Relaxed structures: CsIO3

In CsIO3, a fraction x of the Cs atoms was replaced by K. Every composition used one cell of 10 atoms with 2 of these sites, and the atoms and the lattice relaxed.

CsIO3 (Pmn21), relaxed in r2SCAN (VASP):
{"group": "Pmn2_1", "cell": {"a": 6.631, "b": 4.666, "c": 6.616}, "sites": [["Cs", "2a", 0, 0.0041, 0.9995], ["I", "2a", 0, 0.5215, 0.4826], ["O", "2a", 0, 0.9069, 0.5173], ["O", "4b", 0.2095, 0.4863, 0.3085]]}

CsIO3 (Pmn21), relaxed in PBEsol (VASP):
{"group": "Pmn2_1", "cell": {"a": 6.525, "b": 4.583, "c": 6.533}, "sites": [["Cs", "2a", 0, 0.0032, 0.0014], ["I", "2a", 0, 0.5228, 0.4841], ["O", "2a", 0, 0.9189, 0.5202], ["O", "4b", 0.2146, 0.4897, 0.3054]]}

CsIO3 (Pmn21), relaxed in SOGGA (VASP):
{"group": "Pmn2_1", "cell": {"a": 6.504, "b": 4.568, "c": 6.502}, "sites": [["Cs", "2a", 0, 0.0034, 0.0024], ["I", "2a", 0, 0.5223, 0.4845], ["O", "2a", 0, 0.9197, 0.5198], ["O", "4b", 0.215, 0.4891, 0.3048]]}

CsKI2O6 (Pm), relaxed in PBEsol (VASP):
{"group": "Pm", "cell": {"a": 4.476, "b": 6.364, "c": 6.422, "beta": 91.06}, "sites": [["Cs", "1b", 0.003, 0.5, 0.495], ["I", "1a", 0.481, 0, 0.5148], ["I", "1b", 0.5198, 0.5, 0.0092], ["K", "1a", 0.9922, 0, 0.0175], ["O", "1a", 0.0749, 0, 0.4692], ["O", "1b", 0.9268, 0.5, 0.9807], ["O", "2c", 0.4903, 0.2773, 0.1896], ["O", "2c", 0.5109, 0.217, 0.7008]]}

CsKI2O6 (Pm), relaxed in SOGGA (VASP):
{"group": "Pm", "cell": {"a": 4.461, "b": 6.347, "c": 6.387, "beta": 91.09}, "sites": [["Cs", "1b", 0.0037, 0.5, 0.4942], ["I", "1a", 0.4818, 0, 0.5142], ["I", "1b", 0.5187, 0.5, 0.0088], ["K", "1a", 0.9912, 0, 0.0146], ["O", "1a", 0.0741, 0, 0.4704], ["O", "1b", 0.927, 0.5, 0.9814], ["O", "2c", 0.4889, 0.277, 0.1903], ["O", "2c", 0.5128, 0.2171, 0.7016]]}

KIO3 (Pmn21), unstable to distortion according to a learned potential, relaxed in r2SCAN (VASP):
{"group": "Pmn2_1", "cell": {"a": 6.237, "b": 4.431, "c": 6.356}, "sites": [["I", "2a", 0, 0.5182, 0.4903], ["K", "2a", 0, 0.0052, 0.9884], ["O", "2a", 0, 0.9258, 0.5249], ["O", "4b", 0.2223, 0.4893, 0.3064]]}

KIO3 (Pmn21), unstable to distortion according to a learned potential, relaxed in PBEsol (VASP):
{"group": "Pmn2_1", "cell": {"a": 6.168, "b": 4.377, "c": 6.289}, "sites": [["I", "2a", 0, 0.5203, 0.492], ["K", "2a", 0, 0.0016, 0.9905], ["O", "2a", 0, 0.9377, 0.5279], ["O", "4b", 0.2266, 0.4952, 0.303]]}
